Trigonal V3Ti3C4Si2 from first principles

This crystal was built from W3Ti3C4Si2 (P-3m1; itself made from Ti3C2Si by substitution) by replacing W by V.

How was it computed?
Our DFT code relaxed the cell in r2SCAN, with our DFT code's soft PAW datasets, plane waves to 500 eV, Gaussian smearing of 0.1 eV. A copy was also relaxed with PBEsol (our DFT code).

Computing times, on virtual CPUs of a shared AMD EPYC server
Method | k-points | One run
r2SCAN (our DFT code) | 12×12×2 | 39 s on 1 CPU
PBEsol (our DFT code) | 12×12×2 | 20 s on 1 CPU
r2SCAN+rVV10 (VASP) | 12×12×2 | not given
HSE06 (our DFT code) | 11×11×2 | 67 s on 4 CPUs
One run is the wall time to compute the 12-atom cell from scratch, at fixed geometry with those k-points, plus any analysis of its bands, orbitals and charges, which differs between methods.

The formation energy's elemental references include diamond-cubic C. The resistivity is only the part that phonons cause in a perfect, ordered crystal, by the Boltzmann equation with harmonic phonons and no thermal expansion. In tests, half of 74 compounds measured 1.1 to 2 times r2SCAN's value, or 1.2 to 2.1 times PBEsol's, in part from their defects. A quarter measured more, carbides often several times as much, and a few about a third less than was computed. The mean over directions is the inverse of the mean conductivity, and is near a polycrystal's value.

Where are the atoms?
The crystal is trigonal (P-3m1). Its primitive cell in POSCAR format:
V3Ti3C4Si2
1.0
2.9934 0 0
-1.4967 2.5923 0
0 0 17.2246
C Si Ti V
4 2 3 3
Direct
0.3333 0.6667 0.4307
0.6667 0.3333 0.9249
0.3333 0.6667 0.0751
0.6667 0.3333 0.5693
0 0 0.7536
0 0 0.2464
0.6667 0.3333 0.3645
0.3333 0.6667 0.6355
0 0 0
0.3333 0.6667 0.8628
0.6667 0.3333 0.1372
0 0 0.5

What does the calculation predict?
Property | Method and value
Formation energy (eV/atom) | r2SCAN gives −0.802, PBEsol gives −0.783
Volume per atom (Å³) | r2SCAN gives 11.14, PBEsol gives 10.92
Resistivity from phonons at 300 K (mean over directions), in μΩ cm | r2SCAN gives 16.2, PBEsol gives 15.6
Bulk modulus (GPa) | PBEsol gives 220

It has no band gap in r2SCAN, and the states at the Fermi level are mainly V d and Ti d. It has none in HSE06 either.

What is known of its stability?
At 0 K, r2SCAN finds no imaginary vibration in a supercell of 600 atoms, though the machine-learned potential SevenNet-0 finds it unstable, with imaginary vibration in a supercell of 48 atoms (down to 48i cm⁻¹).